Relaxed structures: TiMoS2Se2

The amount of I in TiMoS2Se2 was varied, by putting it in place of one S atom (site 3 of 4) in cells of 24 and 12 atoms. In each cell the atoms and the lattice relaxed.

I substituting for S (site 3 of 4) in TiMoS2Se2 (Pm), 12.5% I, relaxed in r2SCAN+rVV10:
24
Lattice="5.7945 3.3436 -0.0183 -5.7945 3.3436 0.0183 -0.0378 3.3436 12.7006" pbc="T T T"
Se 1.938 1.672 1.515
Se 4.842 3.343 1.55
Se 1.937 5.015 1.505
Se -0.952 3.344 1.568
Ti 1.003 3.348 3.192
Ti -1.935 5.015 3.193
Ti 3.851 5.015 3.163
Ti 1.003 6.683 3.192
S 1.946 5.015 4.65
S -3.848 5.015 4.666
Se -0.946 3.334 4.818
Se -0.946 6.696 4.818
I -1.996 5.015 7.685
Se 0.915 3.349 7.953
Se 0.915 6.682 7.953
S 3.801 5.015 8.1
Mo -1.013 3.288 9.608
Mo -3.951 5.015 9.626
Mo 1.907 5.015 9.618
Mo -1.013 6.743 9.608
S -1.974 5.015 11.049
S -4.884 6.682 11.121
S 0.911 6.692 11.103
S -1.964 8.359 11.152

I substituting for S (site 3 of 4) in TiMoS2Se2 (Pm), 12.5% I, relaxed in rVV10:
24
Lattice="5.8664 3.3847 -0.0227 -5.8664 3.3847 0.0227 -0.0479 3.3847 12.7246" pbc="T T T"
Se 1.961 1.692 1.494
Se -0.96 3.386 1.548
Se 4.907 3.383 1.525
Se 1.958 5.077 1.481
Ti 1.02 3.39 3.212
Ti -1.959 5.077 3.193
Ti 3.895 5.077 3.153
Ti 1.02 6.764 3.212
S -3.893 5.077 4.69
S 1.974 5.077 4.671
Se -0.959 3.372 4.847
Se -0.959 6.782 4.847
I -2.036 5.077 7.671
Se 0.915 3.39 7.939
Se 0.915 6.764 7.939
S 3.839 5.077 8.097
Mo -1.037 3.329 9.634
Mo 1.922 5.077 9.64
Mo -1.037 6.825 9.634
Mo -4.01 5.077 9.655
S -2.009 5.077 11.096
S 0.912 6.774 11.147
S -4.954 6.765 11.169
S -1.997 8.462 11.201

I substituting for S (site 3 of 4) in TiMoS2Se2 (Pm), 25% I, relaxed in r2SCAN+rVV10:
12
Lattice="0 3.3788 0 5.8473 0 -0.0327 0.0699 0 -12.7387" pbc="T T T"
Se 4.963 0 -11.186
Se 2.034 1.689 -11.223
Ti 1.097 0 -9.554
Ti 3.967 1.689 -9.578
S 2.046 1.689 -8.101
Se 4.979 0 -7.959
I 3.843 1.689 -5.02
Se 0.946 0 -4.701
Mo 4.906 0 -3.068
Mo 1.874 1.689 -3.052
S 3.897 1.689 -1.64
S 0.952 0 -1.547

I substituting for S (site 3 of 4) in TiMoS2Se2 (Pm), 25% I, relaxed in rVV10:
12
Lattice="0 3.4234 0 5.9131 0 -0.043 0.0927 0 -12.7902" pbc="T T T"
Se 5.042 0 -11.264
Se 2.076 1.712 -11.302
Ti 1.138 0 -9.591
Ti 4.033 1.712 -9.637
S 2.093 1.712 -8.136
Se 5.058 0 -7.989
I 3.878 1.712 -5.079
Se 0.951 0 -4.732
Mo 4.951 0 -3.073
Mo 1.905 1.712 -3.05
S 3.946 1.712 -1.62
S 0.963 0 -1.526
